Relaxed structures: Sc2Ge2Te5

In Sc2Ge2Te5, every Te atom was replaced by S or Se. Each began in the structure of Sc2Ge2Te5, and the atoms and the lattice relaxed within its symmetry.

Sc2Ge2Se5 (P-3m1), relaxed in rev-vdW-DF2 (Quantum ESPRESSO):
{"group": "P-3m1", "cell": {"a": 3.909, "c": 15.916}, "sites": [["Ge", "2d", "1/3", "2/3", 0.1026], ["Sc", "2c", 0, 0, 0.3188], ["Se", "1a", 0, 0, 0], ["Se", "2d", "1/3", "2/3", 0.4007], ["Se", "2d", "1/3", "2/3", 0.7922]]}
